Relaxed structures: Lu3GaO6

One point defect at a time was put into Lu3GaO6: O vacancy (site 1 of 2); Ga vacancy (site 2 of 2). The perfect cell has 40 atoms. Its lattice was held, and the atoms relaxed.

Lu3GaO6 (R-3), relaxed in r2SCAN:
{"group": "R-3", "cell": {"a": 9.155, "c": 10.545}, "sites": [["Ga", "3a", 0, 0, 0], ["Ga", "3b", 0, 0, 0.5], ["Lu", "18f", 0.042, 0.2674, 0.7037], ["O", "18f", 0.0269, 0.2033, 0.9024], ["O", "18f", 0.0279, 0.1843, 0.3841]]}

Lu3GaO6 (R-3), relaxed in r2SCAN+rVV10:
{"group": "R-3", "cell": {"a": 9.133, "c": 10.503}, "sites": [["Ga", "3a", 0, 0, 0], ["Ga", "3b", 0, 0, 0.5], ["Lu", "18f", 0.0421, 0.2676, 0.7034], ["O", "18f", 0.0266, 0.2029, 0.9022], ["O", "18f", 0.028, 0.1846, 0.3843]]}

A neutral O vacancy (site 1 of 2) in Lu3GaO6 (R-3), 40-atom cell, relaxed in r2SCAN:
39
Lattice="0 -5.2855 -7.0303 4.5774 -2.6427 7.0303 -4.5774 -2.6427 7.0303" pbc="T T T"
O -0.968 -6.533 -2.984
O 1.591 -5.52 -2.957
O -0.582 -3.837 -3.002
Ga 0.007 -5.288 -1.761
O 0.97 -4.062 -0.555
O 0.576 -6.749 -0.531
O -1.533 -5.042 -0.542
Lu -1.45 -7.076 0.365
Lu -0.772 -3.125 0.427
Lu 2.174 -5.595 0.486
O 2.773 -7.645 1.017
O -3.501 -6.427 0.98
O 0.812 -1.815 1.105
O -1.052 -6.726 2.472
O 1.699 -5.494 2.539
O -0.697 -3.709 2.52
Lu 2.331 -7.616 3.118
Lu -3.17 -6.154 3.096
Lu 0.858 -2.157 3.158
Ga -0.028 -5.291 3.556
Lu -0.835 -8.436 3.839
Lu 3.165 -4.448 3.945
Lu -2.315 -2.995 3.89
O -1.756 -5.106 4.532
O 0.653 -6.955 4.572
O 1.053 -3.928 4.594
O 3.539 -4.033 6.024
O -2.83 -2.874 5.985
Ga -0.126 -10.22 6.554
Lu 0.913 -7.329 6.679
Lu -2.266 -4.958 6.661
Lu 1.412 -3.49 6.683
O -0.969 -6.576 7.558
O 1.586 -5.494 7.606
O -0.594 -3.843 7.593
Ga -0.01 -5.306 8.807
O 0.583 -6.759 10.018
O 0.978 -4.052 10.002
O -1.529 -5.09 10.066

A neutral O vacancy (site 1 of 2) in Lu3GaO6 (R-3), 40-atom cell, relaxed in PBEsol:
39
Lattice="0 -5.2732 -7.0158 4.5667 -2.6366 7.0158 -4.5667 -2.6366 7.0158" pbc="T T T"
O -0.968 -6.519 -2.987
O 1.59 -5.508 -2.956
O -0.581 -3.826 -3.004
Ga 0.007 -5.276 -1.758
O 0.575 -6.736 -0.522
O -1.53 -5.029 -0.532
O 0.97 -4.051 -0.546
Lu -1.445 -7.06 0.366
Lu -0.77 -3.118 0.427
Lu 2.17 -5.583 0.486
O 2.76 -7.629 1.014
O -3.486 -6.405 0.979
O 0.809 -1.807 1.095
O -1.053 -6.719 2.47
O 1.704 -5.482 2.535
O -0.699 -3.69 2.516
Lu 2.324 -7.599 3.11
Lu -3.164 -6.139 3.089
Lu 0.855 -2.15 3.146
Ga -0.029 -5.278 3.549
Lu -0.834 -8.417 3.834
Lu 3.157 -4.437 3.939
Lu -2.31 -2.986 3.885
O -1.762 -5.094 4.52
O 0.657 -6.948 4.562
O 1.055 -3.909 4.58
O 3.522 -4.034 6.013
O -2.81 -2.867 5.976
Ga -0.126 -10.198 6.548
Lu -2.26 -4.946 6.646
Lu 0.912 -7.313 6.665
Lu 1.408 -3.482 6.666
O -0.969 -6.564 7.533
O 1.584 -5.483 7.583
O -0.591 -3.832 7.571
Ga -0.01 -5.294 8.788
O 0.581 -6.745 10.005
O 0.977 -4.042 9.99
O -1.529 -5.076 10.052

A neutral O vacancy (site 1 of 2) in Lu3GaO6 (R-3), 40-atom cell, relaxed in r2SCAN+rVV10:
39
Lattice="0 -5.2727 -7.002 4.5663 -2.6364 7.002 -4.5663 -2.6364 7.002" pbc="T T T"
O -0.968 -6.519 -2.969
O -0.582 -3.827 -2.987
O 1.588 -5.508 -2.939
Ga 0.005 -5.276 -1.751
O 0.969 -4.049 -0.552
O 0.576 -6.735 -0.529
O -1.531 -5.031 -0.537
Lu -1.446 -7.062 0.363
Lu -0.772 -3.115 0.422
Lu 2.176 -5.582 0.473
O 2.783 -7.632 1.01
O -3.501 -6.422 0.979
O 0.801 -1.788 1.097
O -1.046 -6.711 2.464
O 1.697 -5.481 2.522
O -0.694 -3.702 2.505
Lu 2.325 -7.597 3.105
Lu -3.162 -6.142 3.088
Lu 0.854 -2.15 3.145
Ga -0.028 -5.281 3.538
Lu -0.832 -8.42 3.835
Lu 3.156 -4.438 3.923
Lu -2.309 -2.989 3.871
O -1.751 -5.096 4.516
O 0.657 -6.934 4.554
O 1.047 -3.919 4.573
O 3.531 -4.025 5.995
O -2.825 -2.864 5.959
Ga -0.127 -10.199 6.549
Lu -2.263 -4.942 6.635
Lu 0.908 -7.314 6.655
Lu 1.41 -3.483 6.654
O -0.969 -6.557 7.529
O 1.583 -5.481 7.577
O -0.592 -3.832 7.561
Ga -0.011 -5.291 8.77
O 0.582 -6.746 9.974
O -1.528 -5.075 10.023
O 0.976 -4.041 9.96

A neutral Ga vacancy (site 2 of 2) in Lu3GaO6 (R-3), 40-atom cell, spin-polarized, relaxed in r2SCAN:
{"group": "R-3", "cell": {"a": 9.155, "c": 21.091}, "sites": [["Ga", "3b", 0, 0, 0.5], ["Ga", "6c", 0, 0, 0.2496], ["Lu", "18f", 0.0414, 0.2611, 0.9], ["Lu", "18f", 0.0454, 0.2685, 0.399], ["O", "18f", 0.0246, 0.2035, 0.2991], ["O", "18f", 0.0256, 0.2011, 0.7992], ["O", "18f", 0.0283, 0.1832, 0.5579], ["O", "18f", 0.0293, 0.1945, 0.0657]]}

A neutral Ga vacancy (site 2 of 2) in Lu3GaO6 (R-3), 40-atom cell, spin-polarized, relaxed in PBEsol:
{"group": "R-3", "cell": {"a": 9.133, "c": 21.047}, "sites": [["Ga", "3b", 0, 0, 0.5], ["Ga", "6c", 0, 0, 0.2494], ["Lu", "18f", 0.0413, 0.2605, 0.9], ["Lu", "18f", 0.0449, 0.2688, 0.3989], ["O", "18f", 0.0245, 0.2047, 0.299], ["O", "18f", 0.0256, 0.2018, 0.7992], ["O", "18f", 0.0283, 0.1833, 0.5583], ["O", "18f", 0.0296, 0.1945, 0.066]]}

A neutral Ga vacancy (site 2 of 2) in Lu3GaO6 (R-3), 40-atom cell, spin-polarized, relaxed in r2SCAN+rVV10:
{"group": "R-3", "cell": {"a": 9.133, "c": 21.006}, "sites": [["Ga", "3b", 0, 0, 0.5], ["Ga", "6c", 0, 0, 0.2495], ["Lu", "18f", 0.0416, 0.261, 0.9004], ["Lu", "18f", 0.0455, 0.2687, 0.3992], ["O", "18f", 0.0245, 0.2031, 0.2992], ["O", "18f", 0.0255, 0.2011, 0.7994], ["O", "18f", 0.0285, 0.1837, 0.5578], ["O", "18f", 0.0294, 0.1944, 0.0648]]}
